Relaxed structures: Zr4Bi2Sb

In Zr4Bi2Sb, one Sb atom in 4 was replaced by P, Cd or Sn. All runs used one cell of 28 atoms, in which the atoms and the lattice relaxed.

Zr4Bi2Sb (I-42d), relaxed in r2SCAN (VASP):
{"group": "I-42d", "cell": {"a": 8.752, "c": 8.8}, "sites": [["Bi", "8d", 0.1195, 0.75, 0.625], ["Sb", "4a", 0, 0, 0], ["Zr", "16e", 0.0775, 0.6766, 0.9606]]}

Zr4Bi2Sb (I-42d), relaxed in PBEsol (VASP):
{"group": "I-42d", "cell": {"a": 8.659, "c": 8.698}, "sites": [["Bi", "8d", 0.1199, 0.75, 0.625], ["Sb", "4a", 0, 0, 0], ["Zr", "16e", 0.0769, 0.6765, 0.9592]]}

P substituting for Sb in Zr4Bi2Sb (I-42d), 1 in 4, relaxed in r2SCAN (VASP):
{"group": "P-4", "cell": {"a": 8.676, "c": 8.808}, "sites": [["Bi", "4h", 0.1182, 0.7535, 0.6149], ["Bi", "4h", 0.2463, 0.3878, 0.8781], ["P", "1a", 0, 0, 0], ["Sb", "1d", 0.5, 0.5, 0.5], ["Sb", "2g", 0, 0.5, 0.2492], ["Zr", "4h", 0.0714, 0.8295, 0.2694], ["Zr", "4h", 0.0768, 0.7034, 0.9519], ["Zr", "4h", 0.1764, 0.4222, 0.5423], ["Zr", "4h", 0.3199, 0.4252, 0.2135]]}

P substituting for Sb in Zr4Bi2Sb (I-42d), 1 in 4, relaxed in PBEsol (VASP):
{"group": "P-4", "cell": {"a": 8.585, "c": 8.702}, "sites": [["Bi", "4h", 0.1182, 0.7532, 0.6144], ["Bi", "4h", 0.2457, 0.3879, 0.8778], ["P", "1a", 0, 0, 0], ["Sb", "1d", 0.5, 0.5, 0.5], ["Sb", "2g", 0, 0.5, 0.248], ["Zr", "4h", 0.0712, 0.8296, 0.2711], ["Zr", "4h", 0.0767, 0.703, 0.9518], ["Zr", "4h", 0.177, 0.423, 0.5428], ["Zr", "4h", 0.3208, 0.4258, 0.2117]]}

Cd substituting for Sb in Zr4Bi2Sb (I-42d), 1 in 4, relaxed in r2SCAN (VASP):
{"group": "P-4", "cell": {"a": 8.742, "c": 8.797}, "sites": [["Bi", "4h", 0.121, 0.7494, 0.6296], ["Bi", "4h", 0.2476, 0.3782, 0.8752], ["Cd", "1a", 0, 0, 0], ["Sb", "1d", 0.5, 0.5, 0.5], ["Sb", "2g", 0, 0.5, 0.2495], ["Zr", "4h", 0.0775, 0.823, 0.2998], ["Zr", "4h", 0.0787, 0.6741, 0.9626], ["Zr", "4h", 0.1756, 0.4233, 0.5399], ["Zr", "4h", 0.3266, 0.4239, 0.209]]}

Cd substituting for Sb in Zr4Bi2Sb (I-42d), 1 in 4, relaxed in PBEsol (VASP):
{"group": "P-4", "cell": {"a": 8.65, "c": 8.704}, "sites": [["Bi", "4h", 0.1209, 0.749, 0.6305], ["Bi", "4h", 0.247, 0.3782, 0.8743], ["Cd", "1a", 0, 0, 0], ["Sb", "1d", 0.5, 0.5, 0.5], ["Sb", "2g", 0, 0.5, 0.2499], ["Zr", "4h", 0.0772, 0.8225, 0.3009], ["Zr", "4h", 0.0779, 0.6747, 0.963], ["Zr", "4h", 0.1763, 0.4239, 0.5396], ["Zr", "4h", 0.3259, 0.4244, 0.2066]]}

Sn substituting for Sb in Zr4Bi2Sb (I-42d), 1 in 4, relaxed in r2SCAN (VASP):
{"group": "P-4", "cell": {"a": 8.753, "c": 8.798}, "sites": [["Bi", "4h", 0.1201, 0.7497, 0.6258], ["Bi", "4h", 0.2495, 0.38, 0.8752], ["Sb", "1d", 0.5, 0.5, 0.5], ["Sb", "2g", 0, 0.5, 0.2494], ["Sn", "1a", 0, 0, 0], ["Zr", "4h", 0.0769, 0.8233, 0.2918], ["Zr", "4h", 0.0776, 0.6768, 0.9602], ["Zr", "4h", 0.1761, 0.4229, 0.5397], ["Zr", "4h", 0.3244, 0.4231, 0.2107]]}

Sn substituting for Sb in Zr4Bi2Sb (I-42d), 1 in 4, relaxed in PBEsol (VASP):
{"group": "P-4", "cell": {"a": 8.661, "c": 8.699}, "sites": [["Bi", "4h", 0.1203, 0.7497, 0.6263], ["Bi", "4h", 0.2494, 0.3797, 0.8752], ["Sb", "1d", 0.5, 0.5, 0.5], ["Sb", "2g", 0, 0.5, 0.2497], ["Sn", "1a", 0, 0, 0], ["Zr", "4h", 0.0766, 0.823, 0.2934], ["Zr", "4h", 0.077, 0.6767, 0.9595], ["Zr", "4h", 0.1764, 0.4236, 0.541], ["Zr", "4h", 0.3243, 0.4238, 0.2091]]}
